Relaxed structures: Na3PAs2Br2

In Na3PAs2Br2, every Br atom was replaced by Cl or I. Each began in the structure of Na3PAs2Br2, and the atoms and the lattice relaxed within its symmetry.

Na3PAs2Cl2 (Fmm2), held on the lattice of Na3PAs2Br2, relaxed in PBEsol (GPAW):
{"group": "Fmm2", "cell": {"a": 8.218, "b": 12.747, "c": 8.692}, "sites": [["As", "8d", 0.2458, 0, 0.6552], ["Cl", "8c", 0, 0.2221, 0.3869], ["Na", "4a", 0, 0, 0.3895], ["Na", "8b", 0.25, 0.25, 0.1548], ["P", "4a", 0, 0, 0.7168]]}
